TiAlP2 (P-4m2)

This crystal was built from TiAlN2 (P-4m2; itself made from GaAlN2 by substitution) by replacing N by P.

PBE: plane-wave DFT (VASP), gave the structure
SevenNet-l3i5: machine-learned potential, relaxed for itself

Computing times, on virtual CPUs of a shared server
Method | k-points | One run
PBE (VASP) | 10×10×7 | 1.9 min on 1 CPU
TPSS (VASP) | 10×10×7 | 6 min on 2 CPUs
SevenNet-l3i5 | n/a | under 1 s on 1 CPU
One run is the wall time to compute the 4-atom cell from scratch, at fixed geometry with those k-points, plus any analysis of its bands, orbitals and charges, which differs between methods.

The formation energy's elemental references include orthorhombic P. The plasma energy is the unscreened one, from the bands' slopes on the Fermi surface, which was sampled on a fine grid of its own, and not on the k-mesh. It is not the plasmon's energy, which is shifted by transitions between bands. Among metals that have been measured, Drude fits to optical data mostly come within 10% of such values for simple and noble metals. They are up to about 40% lower for transition metals and their compounds, and lower still for strongly correlated ones. The mean over directions is a root mean square. Bulk TiAlP2 was computed with parallel spins. At its relaxed geometry under PBE, the lower of two antiparallel starts ends within 15 meV per magnetic atom, so the true order is left open.

The crystal is tetragonal (P-4m2). Its primitive cell in POSCAR format:
TiAlP2
1.0
3.881 0 0
0 3.881 0
0 0 5.722
P Al Ti
2 1 1
Direct
0.5 0 0.7449
0 0.5 0.2551
0.5 0.5 0.5
0 0 0

At 0 K, SevenNet-l3i5 finds no imaginary vibration in a supercell of 32 atoms.

Formation energy (eV/atom): PBE gives −0.460, SevenNet-l3i5 gives −0.602
Spin moment per atom (μB): PBE gives 0.22
Volume per atom (Å³): PBE gives 21.55, SevenNet-l3i5 gives 21.65
Drude plasma energy (mean over directions), in eV: PBE gives 2.43

It has no band gap in PBE, and the states at the Fermi level are mainly Ti d.